Relaxed structures: SrPtGa

Films of SrPtGa with (11-20) faces were cut to different thicknesses. Each has the bulk's composition, and bare surfaces. The in-plane lattice was held at the bulk's, and all atoms relaxed.

SrPtGa (P-6m2), relaxed in PBEsol (VASP):
{"group": "P-6m2", "cell": {"a": 4.31, "c": 4.381}, "sites": [["Ga", "1f", "2/3", "1/3", 0.5], ["Pt", "1d", "1/3", "2/3", 0.5], ["Sr", "1a", 0, 0, 0]]}

The (11-20) surface of SrPtGa (P-6m2), 4.3 Å film, relaxed in r2SCAN (VASP):
6
Lattice="4.5323 0 0 0 7.4662 0 0 0 15.1555" pbc="T T F"
Ga 2.266 6.841 5.988
Sr 0 3.113 6.54
Pt 2.266 1.245 7.574
Pt 2.266 4.978 7.581
Sr 0 6.846 8.616
Ga 2.266 3.108 9.168

The (11-20) surface of SrPtGa (P-6m2), 4.3 Å film, relaxed in PBEsol (VASP):
6
Lattice="4.3809 0 0 0 7.4659 0 0 0 15.1555" pbc="T T F"
Ga 2.19 6.845 6
Sr 0 3.11 6.53
Pt 2.19 1.244 7.579
Pt 2.19 4.977 7.577
Sr 0 6.843 8.626
Ga 2.19 3.112 9.155

The (11-20) surface of SrPtGa (P-6m2), 6.5 Å film, relaxed in r2SCAN (VASP):
9
Lattice="4.5323 0 0 0 7.4662 0 0 0 17.3109" pbc="T T F"
Sr 0 3.566 6.449
Ga 2.266 6.266 6.505
Pt 2.266 1.237 6.702
Sr 0 0.057 8.655
Ga 2.266 2.623 8.655
Pt 2.266 5.047 8.655
Pt 2.266 1.237 10.609
Ga 2.266 6.266 10.806
Sr 0 3.566 10.862

The (11-20) surface of SrPtGa (P-6m2), 6.5 Å film, relaxed in PBEsol (VASP):
9
Lattice="4.3809 0 0 0 7.4659 0 0 0 17.3109" pbc="T T F"
Sr 0 3.561 6.456
Ga 2.19 6.267 6.499
Pt 2.19 1.238 6.697
Sr 0 0.071 8.655
Ga 2.19 2.619 8.655
Pt 2.19 5.042 8.655
Pt 2.19 1.238 10.614
Ga 2.19 6.267 10.811
Sr 0 3.561 10.855

The (11-20) surface of SrPtGa (P-6m2), 8.6 Å film, relaxed in r2SCAN (VASP):
12
Lattice="4.5323 0 0 0 7.4662 0 0 0 19.4664" pbc="T T F"
Ga 2.266 6.321 6.421
Sr 0 3.551 6.537
Pt 2.266 1.262 6.806
Pt 2.266 4.977 8.475
Sr 0 0.026 8.573
Ga 2.266 2.528 8.86
Ga 2.266 6.261 10.607
Sr 0 3.759 10.893
Pt 2.266 1.244 10.992
Pt 2.266 4.996 12.66
Sr 0 7.285 12.929
Ga 2.266 2.587 13.045

The (11-20) surface of SrPtGa (P-6m2), 8.6 Å film, relaxed in PBEsol (VASP):
12
Lattice="4.3809 0 0 0 7.4659 0 0 0 19.4664" pbc="T T F"
Ga 2.19 6.326 6.402
Sr 0 3.541 6.544
Pt 2.19 1.265 6.805
Pt 2.19 4.977 8.462
Sr 0 0.032 8.584
Ga 2.19 2.524 8.863
Ga 2.19 6.257 10.603
Sr 0 3.765 10.883
Pt 2.19 1.244 11.005
Pt 2.19 4.998 12.661
Sr 0 7.274 12.923
Ga 2.19 2.593 13.065

The (11-20) surface of SrPtGa (P-6m2), 10.8 Å film, relaxed in r2SCAN (VASP):
15
Lattice="4.5323 0 0 0 7.4662 0 0 0 21.6218" pbc="T T F"
Sr 0 3.531 6.47
Ga 2.266 6.232 6.477
Pt 2.266 1.21 6.687
Sr 0 0.038 8.611
Pt 2.266 5.015 8.628
Ga 2.266 2.545 8.686
Pt 2.266 1.31 10.811
Sr 0 3.791 10.811
Ga 2.266 6.286 10.811
Ga 2.266 2.545 12.936
Sr 0 0.038 13.011
Pt 2.266 5.015 12.994
Pt 2.266 1.21 14.935
Ga 2.266 6.232 15.145
Sr 0 3.531 15.151

The (11-20) surface of SrPtGa (P-6m2), 10.8 Å film, relaxed in PBEsol (VASP):
15
Lattice="4.3809 0 0 0 7.4659 0 0 0 21.6218" pbc="T T F"
Sr 0 3.525 6.466
Ga 2.19 6.241 6.461
Pt 2.19 1.215 6.696
Sr 0 0.039 8.616
Pt 2.19 5.012 8.619
Ga 2.19 2.547 8.695
Pt 2.19 1.299 10.811
Sr 0 3.795 10.811
Ga 2.19 6.275 10.811
Ga 2.19 2.547 12.927
Sr 0 0.039 13.006
Pt 2.19 5.012 13.003
Pt 2.19 1.215 14.925
Sr 0 3.525 15.155
Ga 2.19 6.241 15.161
